Computed properties of W6Ag (Fmmm)

The starting structure is that of W (Im-3m), with 1/7 of the W replaced by Ag in one ordered arrangement.

How was it computed?
Structure relaxed by PBEsol in the program VASP. Relaxed separately: the machine-learned potential PET-OMAD-S.

Computing times, on virtual CPUs of a shared server
Method | k-points | One run
PBEsol (VASP) | 14×14×14 | 3.5 min on 12 CPUs
r2SCAN+rVV10 (VASP) | 14×14×14 | 7.2 min on 8 CPUs
PET-OMAD-S | n/a | under 1 s on 1 CPU
One run is the wall time to compute the 7-atom cell from scratch, at fixed geometry with those k-points, plus any analysis of its bands, orbitals and charges, which differs between methods.

The density of states is a broadened average over interpolated bands, and can be 20% or more from the value at the Fermi level itself.

Where are the atoms?
The crystal is orthorhombic (Fmmm). Its primitive cell in extended XYZ format, in Å:
7
Lattice="-2.218 0 1.5776 -2.218 0 -1.5776 0 -15.8572 1.5776" pbc="T T T"
Ag -2.218 0 0
W -2.218 -6.809 1.578
W -2.218 -9.049 0
W -2.218 -11.289 1.578
W -2.218 -13.488 0
W -2.218 -2.369 1.578
W -2.218 -4.569 0

What does the calculation predict?
Method | Formation energy (eV/atom) | Volume per atom (Å³) | Density of states at E_F (states/eV per atom)
PBEsol | 0.180 | 15.85 | 0.52
PET-OMAD-S | 0.169 | 15.82 | n/a

It has no band gap in PBEsol, and the states at the Fermi level are mainly W d. The tight-binding model GFN1-xTB disagrees on the volume per atom, giving 17.42 Å³.

What is known of its stability?
At 0 K, PET-OMAD-S finds almost no stiffness against one strain. In PBEsol it is unstable against its elements.